Relaxed structures: Hf2NbC2N

In Hf2NbC2N, every Nb atom was replaced by V, Mo, Ta or W. Each began in the structure of Hf2NbC2N, and the atoms and the lattice relaxed within its symmetry.

Hf2NbC2N (Imm2), relaxed in PBEsol:
{"group": "Imm2", "cell": {"a": 3.208, "b": 4.499, "c": 9.623}, "sites": [["C", "2b", 0, 0.5, 0.3355], ["C", "2b", 0, 0.5, 0.9992], ["Hf", "2a", 0, 0, 0.3348], ["Hf", "2a", 0, 0, 0.6679], ["N", "2b", 0, 0.5, 0.6675], ["Nb", "2a", 0, 0, 0.9952]]}

Hf2NbC2N (Imm2), relaxed in r2SCAN+SOC:
{"group": "Imm2", "cell": {"a": 3.228, "b": 4.521, "c": 9.699}, "sites": [["C", "2b", 0, 0.5, 0.3346], ["C", "2b", 0, 0.5, 0.9993], ["Hf", "2a", 0, 0, 0.3356], ["Hf", "2a", 0, 0, 0.6681], ["N", "2b", 0, 0.5, 0.6685], ["Nb", "2a", 0, 0, 0.9938]]}

Hf2NbC2N (Imm2), relaxed in HSE06:
{"group": "Imm2", "cell": {"a": 3.217, "b": 4.519, "c": 9.673}, "sites": [["C", "2b", 0, 0.5, 0.3357], ["C", "2b", 0, 0.5, 0.9993], ["Hf", "2a", 0, 0, 0.3355], ["Hf", "2a", 0, 0, 0.6681], ["N", "2b", 0, 0.5, 0.6672], ["Nb", "2a", 0, 0, 0.9941]]}

Hf2VC2N (Imm2), relaxed in PBEsol:
{"group": "Imm2", "cell": {"a": 3.158, "b": 4.416, "c": 9.424}, "sites": [["C", "2b", 0, 0.5, 0.3431], ["C", "2b", 0, 0.5, 0.9992], ["Hf", "2a", 0, 0, 0.3344], ["Hf", "2a", 0, 0, 0.6672], ["N", "2b", 0, 0.5, 0.6638], ["V", "2a", 0, 0, 0.9923]]}

Hf2VC2N (Imm2), relaxed in r2SCAN+SOC:
{"group": "Imm2", "cell": {"a": 3.179, "b": 4.436, "c": 9.503}, "sites": [["C", "2b", 0, 0.5, 0.342], ["C", "2b", 0, 0.5, 0.9994], ["Hf", "2a", 0, 0, 0.3355], ["Hf", "2a", 0, 0, 0.6671], ["N", "2b", 0, 0.5, 0.6653], ["V", "2a", 0, 0, 0.9907]]}

Hf2VC2N (Imm2), relaxed in HSE06:
{"group": "Imm2", "cell": {"a": 3.17, "b": 4.428, "c": 9.474}, "sites": [["C", "2b", 0, 0.5, 0.3434], ["C", "2b", 0, 0.5, 0.9992], ["Hf", "2a", 0, 0, 0.3355], ["Hf", "2a", 0, 0, 0.6674], ["N", "2b", 0, 0.5, 0.6639], ["V", "2a", 0, 0, 0.9906]]}

Hf2MoC2N (Imm2), relaxed in PBEsol:
{"group": "Imm2", "cell": {"a": 3.182, "b": 4.445, "c": 9.599}, "sites": [["C", "2b", 0, 0.5, 0.0002], ["C", "2b", 0, 0.5, 0.3355], ["Hf", "2a", 0, 0, 0.3371], ["Hf", "2a", 0, 0, 0.6692], ["Mo", "2a", 0, 0, 0.9881], ["N", "2b", 0, 0.5, 0.6699]]}

Hf2MoC2N (Imm2), relaxed in r2SCAN+SOC:
{"group": "Imm2", "cell": {"a": 3.205, "b": 4.462, "c": 9.683}, "sites": [["C", "2b", 0, 0.5, 0.0003], ["C", "2b", 0, 0.5, 0.3343], ["Hf", "2a", 0, 0, 0.338], ["Hf", "2a", 0, 0, 0.6693], ["Mo", "2a", 0, 0, 0.9864], ["N", "2b", 0, 0.5, 0.6717]]}

Hf2MoC2N (Imm2), relaxed in HSE06:
{"group": "Imm2", "cell": {"a": 3.199, "b": 4.444, "c": 9.66}, "sites": [["C", "2b", 0, 0.5, 0.0001], ["C", "2b", 0, 0.5, 0.3347], ["Hf", "2a", 0, 0, 0.3379], ["Hf", "2a", 0, 0, 0.6697], ["Mo", "2a", 0, 0, 0.987], ["N", "2b", 0, 0.5, 0.6706]]}

Hf2TaC2N (Imm2), relaxed in PBEsol:
{"group": "Imm2", "cell": {"a": 3.204, "b": 4.496, "c": 9.604}, "sites": [["C", "2b", 0, 0.5, 0.3374], ["C", "2b", 0, 0.5, 0.9994], ["Hf", "2a", 0, 0, 0.3353], ["Hf", "2a", 0, 0, 0.6683], ["N", "2b", 0, 0.5, 0.6646], ["Ta", "2a", 0, 0, 0.995]]}

Hf2TaC2N (Imm2), relaxed in r2SCAN+SOC:
{"group": "Imm2", "cell": {"a": 3.221, "b": 4.516, "c": 9.668}, "sites": [["C", "2b", 0, 0.5, 0.337], ["C", "2b", 0, 0.5, 0.9996], ["Hf", "2a", 0, 0, 0.3364], ["Hf", "2a", 0, 0, 0.6685], ["N", "2b", 0, 0.5, 0.665], ["Ta", "2a", 0, 0, 0.9935]]}

Hf2TaC2N (Imm2), relaxed in HSE06:
{"group": "Imm2", "cell": {"a": 3.214, "b": 4.52, "c": 9.655}, "sites": [["C", "2b", 0, 0.5, 0.3374], ["C", "2b", 0, 0.5, 0.9995], ["Hf", "2a", 0, 0, 0.3361], ["Hf", "2a", 0, 0, 0.6686], ["N", "2b", 0, 0.5, 0.6644], ["Ta", "2a", 0, 0, 0.994]]}

Hf2WC2N (Imm2), relaxed in PBEsol:
{"group": "Imm2", "cell": {"a": 3.18, "b": 4.445, "c": 9.584}, "sites": [["C", "2b", 0, 0.5, 0.0006], ["C", "2b", 0, 0.5, 0.3366], ["Hf", "2a", 0, 0, 0.3381], ["Hf", "2a", 0, 0, 0.6703], ["N", "2b", 0, 0.5, 0.6662], ["W", "2a", 0, 0, 0.9882]]}

Hf2WC2N (Imm2), relaxed in r2SCAN+SOC:
{"group": "Imm2", "cell": {"a": 3.203, "b": 4.459, "c": 9.658}, "sites": [["C", "2b", 0, 0.5, 0.0008], ["C", "2b", 0, 0.5, 0.3357], ["Hf", "2a", 0, 0, 0.3392], ["Hf", "2a", 0, 0, 0.6705], ["N", "2b", 0, 0.5, 0.6675], ["W", "2a", 0, 0, 0.9862]]}

Hf2WC2N (Imm2), relaxed in HSE06:
{"group": "Imm2", "cell": {"a": 3.199, "b": 4.444, "c": 9.642}, "sites": [["C", "2b", 0, 0.5, 0.0006], ["C", "2b", 0, 0.5, 0.3357], ["Hf", "2a", 0, 0, 0.3391], ["Hf", "2a", 0, 0, 0.6708], ["N", "2b", 0, 0.5, 0.6667], ["W", "2a", 0, 0, 0.9872]]}

Hf2VC2N (Imm2), held on the lattice of Hf2NbC2N, relaxed in r2SCAN:
{"group": "Imm2", "cell": {"a": 3.229, "b": 4.524, "c": 9.702}, "sites": [["C", "2b", 0, 0.5, 0.3415], ["C", "2b", 0, 0.5, 0.9993], ["Hf", "2a", 0, 0, 0.3363], ["Hf", "2a", 0, 0, 0.6669], ["N", "2b", 0, 0.5, 0.6676], ["V", "2a", 0, 0, 0.9884]]}

Hf2VC2N (Imm2), held on the lattice of Hf2NbC2N, relaxed in PBEsol:
{"group": "Imm2", "cell": {"a": 3.208, "b": 4.499, "c": 9.623}, "sites": [["C", "2b", 0, 0.5, 0.3425], ["C", "2b", 0, 0.5, 0.9991], ["Hf", "2a", 0, 0, 0.3354], ["Hf", "2a", 0, 0, 0.667], ["N", "2b", 0, 0.5, 0.666], ["V", "2a", 0, 0, 0.99]]}

Hf2VC2N (Imm2), held on the lattice of Hf2NbC2N, relaxed in r2SCAN+SOC:
{"group": "Imm2", "cell": {"a": 3.228, "b": 4.521, "c": 9.699}, "sites": [["C", "2b", 0, 0.5, 0.3414], ["C", "2b", 0, 0.5, 0.9993], ["Hf", "2a", 0, 0, 0.3363], ["Hf", "2a", 0, 0, 0.6669], ["N", "2b", 0, 0.5, 0.6677], ["V", "2a", 0, 0, 0.9884]]}

Hf2VC2N (Imm2), held on the lattice of Hf2NbC2N, relaxed in HSE06:
{"group": "Imm2", "cell": {"a": 3.217, "b": 4.519, "c": 9.672}, "sites": [["C", "2b", 0, 0.5, 0.3429], ["C", "2b", 0, 0.5, 0.9991], ["Hf", "2a", 0, 0, 0.3364], ["Hf", "2a", 0, 0, 0.6672], ["N", "2b", 0, 0.5, 0.6661], ["V", "2a", 0, 0, 0.9883]]}
